Trigonal LiAuWCl6 from first principles

LiAuWCl6 was built from AgAuReCl6 (R3; itself made from ReAg2Cl6 by substitution) by replacing Ag by Li, then replacing Re by W.

Method
VASP relaxed the cell in rev-vdW-DF2, with PBE PAW potentials (Li_sv, Cl, W_sv, Au), a 520 eV cutoff, Gaussian smearing of 0.1 eV.

Computing times, on virtual CPUs of a shared server
Method | k-points | One run
rev-vdW-DF2 (VASP) | 6×6×6 | not given
r2SCAN (Quantum ESPRESSO) | 6×6×6 | 8.7 min on 6 CPUs
One run is the wall time to compute the 9-atom cell from scratch, at fixed geometry with those k-points, plus any analysis of its bands, orbitals and charges, which differs between methods.

A machine-learned potential finds that this structure, once disturbed, distorts and gains at least 23 meV per atom.

Properties
Formation energy (eV/atom): rev-vdW-DF2 gives −0.919
Volume per atom (Å³): rev-vdW-DF2 gives 22.46

It has no band gap in rev-vdW-DF2.

Structure
The crystal is trigonal (R3). Its primitive cell in extended XYZ format, in Å:
9
Lattice="3.1994 1.8472 5.7003 -3.1994 1.8472 5.7003 0 -3.6943 5.7003" pbc="T T T"
Cl -1.895 -0.264 9.792
Cl 1.176 -1.509 9.792
Cl 0.718 1.773 9.792
Cl -0.908 -1.74 7.066
Cl -1.053 1.656 7.066
Cl 1.96 0.084 7.066
Li 0 0 13.799
W 0 0 8.369
Au 0 0 4.211

Li has 6 Cl at 2.52 to 2.66 Å; W has 6 Cl at 2.36 to 2.38 Å; Au has 3 Cl at 2.48 Å.